Relaxed structures: ErCo2Si2

Films of ErCo2Si2 with (100) faces were cut to different thicknesses. Each has the bulk's composition, and bare surfaces. The in-plane lattice was held at the bulk's, and all atoms relaxed.

ErCo2Si2 (I4/mmm), spin-polarized, relaxed in PBEsol:
{"group": "I4/mmm", "cell": {"a": 3.808, "c": 9.717}, "sites": [["Co", "4d", 0, 0.5, 0.25], ["Er", "2a", 0, 0, 0], ["Si", "4e", 0, 0, 0.3716]]}

The (100) surface of ErCo2Si2 (I4/mmm), 3.8 Å film, spin-polarized, relaxed in PBEsol:
10
Lattice="9.717 0 0 0 3.808 0 0 0 14.904" pbc="T T F"
Si 1.245 1.904 6.255
Si 8.472 1.904 6.255
Er 4.858 1.904 6.714
Co 2.335 0 6.763
Co 7.382 0 6.763
Co 2.523 1.904 8.141
Co 7.194 1.904 8.141
Er 0 0 8.19
Si 3.614 0 8.649
Si 6.103 0 8.649

The (100) surface of ErCo2Si2 (I4/mmm), 7.6 Å film, spin-polarized, relaxed in PBEsol:
20
Lattice="9.717 0 0 0 3.808 0 0 0 18.7119" pbc="T T F"
Si 1.317 1.904 6.398
Si 8.4 1.904 6.398
Er 4.858 1.904 6.483
Co 2.44 0 6.652
Co 7.277 0 6.652
Er 0 0 8.242
Co 2.467 1.904 8.388
Co 7.25 1.904 8.388
Si 3.641 0 8.492
Si 6.076 0 8.492
Si 1.217 1.904 10.22
Si 8.5 1.904 10.22
Co 2.392 0 10.324
Co 7.325 0 10.324
Er 4.858 1.904 10.47
Co 2.419 1.904 12.06
Co 7.298 1.904 12.06
Er 0 0 12.229
Si 3.541 0 12.314
Si 6.175 0 12.314
